Relaxed structures: VW3Ge4Si4

Hydrostatic pressure was applied to VW3Ge4Si4. The atoms and the lattice relaxed at each pressure.

VW3Ge4Si4 (Imm2), relaxed in TPSS (VASP):
{"group": "Imm2", "cell": {"a": 4.581, "b": 9.164, "c": 8.032}, "sites": [["Ge", "2a", 0, 0, 0.671], ["Ge", "2b", 0, 0.5, 0.6632], ["Ge", "4d", 0, 0.2453, 0.1641], ["Si", "2a", 0, 0, 0.3356], ["Si", "2b", 0, 0.5, 0.3392], ["Si", "4d", 0, 0.2469, 0.8384], ["V", "2a", 0, 0, 0.997], ["W", "2b", 0, 0.5, 0.9965], ["W", "4d", 0, 0.2493, 0.4963]]}

VW3Ge4Si4 (Imm2), at 2.5 GPa, relaxed in PBE (GPAW):
{"group": "Imm2", "cell": {"a": 4.603, "b": 9.207, "c": 8.046}, "sites": [["Ge", "2a", 0, 0, 0.3289], ["Ge", "2b", 0, 0.5, 0.3369], ["Ge", "4d", 0, 0.2453, 0.836], ["Si", "2a", 0, 0, 0.6642], ["Si", "2b", 0, 0.5, 0.661], ["Si", "4d", 0, 0.2471, 0.1616], ["V", "2a", 0, 0, 0.0029], ["W", "2b", 0, 0.5, 0.0035], ["W", "4d", 0, 0.2495, 0.5037]]}

VW3Ge4Si4 (Imm2), at 5 GPa, relaxed in PBE (GPAW):
{"group": "Imm2", "cell": {"a": 4.583, "b": 9.168, "c": 8.015}, "sites": [["Ge", "2a", 0, 0, 0.3287], ["Ge", "2b", 0, 0.5, 0.3368], ["Ge", "4d", 0, 0.2453, 0.8358], ["Si", "2a", 0, 0, 0.6647], ["Si", "2b", 0, 0.5, 0.6612], ["Si", "4d", 0, 0.247, 0.1618], ["V", "2a", 0, 0, 0.0028], ["W", "2b", 0, 0.5, 0.0034], ["W", "4d", 0, 0.2495, 0.5036]]}

VW3Ge4Si4 (Imm2), at 7.5 GPa, relaxed in PBE (GPAW):
{"group": "Imm2", "cell": {"a": 4.564, "b": 9.13, "c": 7.987}, "sites": [["Ge", "2a", 0, 0, 0.6715], ["Ge", "2b", 0, 0.5, 0.6633], ["Ge", "4d", 0, 0.2452, 0.1643], ["Si", "2a", 0, 0, 0.3349], ["Si", "2b", 0, 0.5, 0.3387], ["Si", "4d", 0, 0.2468, 0.838], ["V", "2a", 0, 0, 0.9973], ["W", "2b", 0, 0.5, 0.9967], ["W", "4d", 0, 0.2495, 0.4965]]}

VW3Ge4Si4 (Imm2), at 7.5 GPa, relaxed in TPSS (VASP):
{"group": "Imm2", "cell": {"a": 4.526, "b": 9.055, "c": 7.948}, "sites": [["Ge", "2a", 0, 0, 0.6717], ["Ge", "2b", 0, 0.5, 0.6635], ["Ge", "4d", 0, 0.2452, 0.1646], ["Si", "2a", 0, 0, 0.3344], ["Si", "2b", 0, 0.5, 0.3387], ["Si", "4d", 0, 0.2466, 0.8378], ["V", "2a", 0, 0, 0.9973], ["W", "2b", 0, 0.5, 0.9967], ["W", "4d", 0, 0.2492, 0.4965]]}
